Computed properties of Al6SnAu (P4/mmm)

This crystal was derived from In (I4/mmm) by replacing 25% of the In by Sn in an ordered pattern, then replacing In by Al, then making a 1 + 1 superlattice of Sn and Au (001) planes.

Method
We optimised the atoms and lattice with plane-wave r2SCAN in VASP, keeping the symmetry. For comparison we relaxed it with PBEsol (GPAW) and the machine-learned potential PET-OMat-S.

Computing times, on virtual CPUs of a shared server
Method | k-points | One run
r2SCAN (VASP) | 9×9×4 | not given
r2SCAN (GPAW) | 9×9×4 | 1.8 min on 8 CPUs
PBEsol (GPAW) | 9×9×4 | 3 min on 2 CPUs
rSCAN (VASP) | 9×9×4 | not given
PET-OMat-S | n/a | under 1 s on 1 CPU
One run is the wall time to compute the 8-atom cell from scratch, at fixed geometry with those k-points, plus any analysis of its bands, orbitals and charges, which differs between methods.

A machine-learned potential finds that this structure, once disturbed, distorts and gains at least 39 meV per atom. The density of states is a broadened average over interpolated bands, and can be 20% or more from the value at the Fermi level itself. A review of the runs doubts the density of states, as the k-mesh, or the interpolation on it, may be too coarse.

Structure
Tetragonal, P4/mmm (No. 123), with a = 4.125 Å, c = 8.156 Å
Au 1a (0, 0, 0)
Sn 1d (1/2, 1/2, 1/2)
Al 4i (0, 1/2, 0.233), 1c (1/2, 1/2, 0), 1b (0, 0, 1/2)

Properties
Method | Formation energy (eV/atom) | Volume per atom (Å³) | Bulk modulus (GPa) | Density of states within 0.4 eV of E_F (states/eV per atom)
r2SCAN | 0.072 | 17.35 | n/a | 0.41
PBEsol | −0.001 | 17.59 | n/a | 0.44
PET-OMat-S | 0.010 | 18.11 | 68 | n/a

It has no band gap in r2SCAN.

Stability
At 0 K, PET-OMat-S finds it unstable, with imaginary vibration at the zone centre (down to 41i cm⁻¹). In r2SCAN it is unstable against its elements.